Relaxed structures: Ge3Si3N8

In Ge3Si3N8, every Ge atom was replaced by Zr or Hf. Each began in the structure of Ge3Si3N8, and the atoms and the lattice relaxed within its symmetry.

Hf3Si3N8 (P-6), unstable to distortion according to a learned potential, relaxed in PBE (VASP):
{"group": "P-6", "cell": {"a": 8.36, "c": 3.165}, "sites": [["Hf", "3k", 0.3907, 0.2273, 0.5], ["N", "1c", "1/3", "2/3", 0], ["N", "1f", "2/3", "1/3", 0.5], ["N", "3j", 0.0057, 0.6943, 0], ["N", "3k", 0.054, 0.3615, 0.5], ["Si", "3j", 0.1805, 0.4266, 0]]}
